Computed properties of SiTeS (Ima2)

This crystal was derived from SiS2 (Ibam) by replacing 50% of the S by Te in an ordered pattern.

Method
Structure relaxed by r2SCAN+D3(BJ) in our DFT code. Relaxed separately: the hybrid HSE06+D3 (VASP) and rVV10 (our DFT code).

Computing times, on virtual CPUs of a shared AMD EPYC server
Method | k-points | One run
r2SCAN+D3(BJ) (our DFT code) | 6×6×6 | 71 s on 1 CPU
r2SCAN+D3(BJ) (VASP) | 6×6×6 | not given
rVV10 (our DFT code) | 6×6×6 | 38 s on 1 CPU
r2SCAN+D4 (VASP) | 6×6×6 | not given
HSE06+D3 (VASP) | 3×3×3 | not given
DD-r2SCANH (our DFT code) | 3×3×3 | 48 s on 1 CPU
RPA@r2SCAN (VASP) | n/a | not given
One run is the wall time to compute the 6-atom cell from scratch, at fixed geometry with those k-points, plus any analysis of its bands, orbitals and charges, which differs between methods. One run of DD-r2SCANH (our DFT code) leaves out the run for its permittivity. Semilocal runs correct the energies, forces and stresses of HSE06+D3 (VASP) for a coarse k-mesh, and a single run's time leaves them out. The RPA's time for a cell covers about twenty starts of its program, on the primitive cell and several k-meshes, which count as one run.

Spin-orbit coupling is left out of the properties listed below, though the crystal holds Te. The formation energy's elemental references include the S8 molecule. HSE06+D3 (VASP): In tests on layered crystals, this functional mostly had a layer's own lattice within 1%, but put the layers 2 to 3% too far apart. The HSE06+D3 k-mesh is coarse, which can put its gap about 0.05 eV off.

Structure
The crystal is orthorhombic (Ima2). Its primitive cell in POSCAR format:
SiTeS
1.0
-2.9806 5.2096 2.9438
2.9806 -5.2096 2.9438
2.9806 5.2096 -2.9438
Si Te S
2 2 2
Direct
0.7445 0.75 0.9945
0.2445 0.25 0.9945
0.6218 0.7556 0.3774
0.1218 0.7444 0.8662
0.3837 0.3223 0.706
0.8837 0.1777 0.0614

Si has 2 S at 2.15 and 2 Te at 2.50 Å.

Properties
Property | r2SCAN+D3(BJ) | HSE06+D3 | rVV10
Band gap (eV) | 1.31 | 2.11 | 0.64
Formation energy (eV/atom) | −0.407 | n/a | −0.319
Volume per atom (Å³) | 30.47 | 32.41 | 30.28
Harmonic-mean electron mass (m_e) | 0.530 | n/a | 0.422
Harmonic-mean hole mass (m_e) | 0.99 | n/a | 0.86

In r2SCAN+D3(BJ) the gap is direct; the valence edge is mainly Te p; the conduction edge is mainly Te p and Si s. LDA in the program GPAW disagrees on the volume per atom, giving 27.69 Å³. The cohesive energies that follow leave out zero-point motion and spin-orbit coupling. Auxiliary-field quantum Monte Carlo (AFQMC, in our DFT code with VASP) gives a cohesive energy of 3.77 ± 0.05 eV/atom at the r2SCAN+D3(BJ) geometry, while PBEsol gives 4.01, r2SCAN gives 3.69, Hartree-Fock gives 2.05 and the RPA on Hartree-Fock's orbitals gives 3.37.

Stability
At 0 K, r2SCAN+D3(BJ) finds no imaginary vibration at the zone centre, though rVV10 finds almost no stiffness against one strain. The RPA's numerical error is about 5 meV per atom in a crystal with a clear gap and 15 in one without, or at times three times that, so it doesn't resolve smaller differences. In RPA@r2SCAN (VASP), at the r2SCAN+D3(BJ) geometry, this crystal's formation energy from the elements is −0.436 eV/atom.